Crystal record: MgBeZn2S4 (P3m1)

MgBeZn2S4 was derived from MgBeZn2Te4 (P3m1; itself made from ZnTe by substitution) by replacing Te by S.

Structure relaxed by r2SCAN in our DFT code. Also run on that structure: the hybrid HSE06 (VASP). Relaxed separately: PBEsol (our DFT code).

Computing times, on virtual CPUs of a shared AMD EPYC server
Method | k-points | One run
r2SCAN (our DFT code) | 8×8×2 | 27 s on 1 CPU
PBEsol (our DFT code) | 8×8×2 | 20 s on 1 CPU
MS1 (VASP) | 8×8×2 | not given
HSE06 (VASP) | 4×4×1 | not given
HISS+SOC (our DFT code) | 4×4×1 | 2.9 min on 1 CPU
HSE06+BSE (VASP) | 12×12×3 | not given
One run is the wall time to compute the 8-atom cell from scratch, at fixed geometry with those k-points, plus any analysis of its bands, orbitals and charges, which differs between methods. The time of a method with +BSE in its name includes its semilocal bands and screening, but not the run whose gap it borrows.

The formation energy's elemental references include the S8 molecule.

data_MgBeZn2S4
_symmetry_space_group_name_H-M 'P3m1'
_symmetry_Int_Tables_number 156
_cell_length_a 3.761
_cell_length_b 3.761
_cell_length_c 12.445
_cell_angle_alpha 90
_cell_angle_beta 90
_cell_angle_gamma 120
loop_
_atom_site_label
_atom_site_fract_x
_atom_site_fract_y
_atom_site_fract_z
Be1 0.6667 0.3333 0.2581
Mg1 0.3333 0.6667 0.0092
Zn1 0.3333 0.6667 0.4928
Zn2 0.6667 0.3333 0.7454
S1 0.3333 0.6667 0.2065
S2 0.6667 0.3333 0.4268
S3 0.3333 0.6667 0.6795
S4 0.6667 0.3333 0.9317

Mg has 4 S at 2.38 to 2.46 Å; Be has 4 S at 2.10 to 2.26 Å; Zn has 4 S at 2.32 Å.

At 0 K, r2SCAN finds no imaginary vibration at the zone centre.

Band gap (eV): r2SCAN gives 3.38, HSE06 gives 4.00, PBEsol gives 2.69
Formation energy (eV/atom): r2SCAN gives −1.161, PBEsol gives −0.986
Volume per atom (Å³): r2SCAN gives 19.06, PBEsol gives 18.74
Mean static permittivity: r2SCAN gives 8.0, PBEsol gives 8.3
Bulk modulus (GPa): PBEsol gives 75
Harmonic-mean electron mass (m_e): r2SCAN gives 0.251, PBEsol gives 0.226

In r2SCAN the gap is direct; the valence edge is mainly S p; the conduction edge is mainly Zn s and S s. Excitons were added by the Bethe-Salpeter equation (HSE06+BSE, in VASP), on r2SCAN bands moved rigidly to the gap of HSE06. The equation's k-mesh and limited bands can put its refractive index 5% off, or 10% near the absorption edge. HSE06's gap is often 1 to 3 eV too narrow in a wide-gap crystal, and about 1 eV in a thin film, which puts the excitons too low by as much, and an index up to 15% too high. In HSE06+BSE, the mean refractive index at 589 nm is 2.38.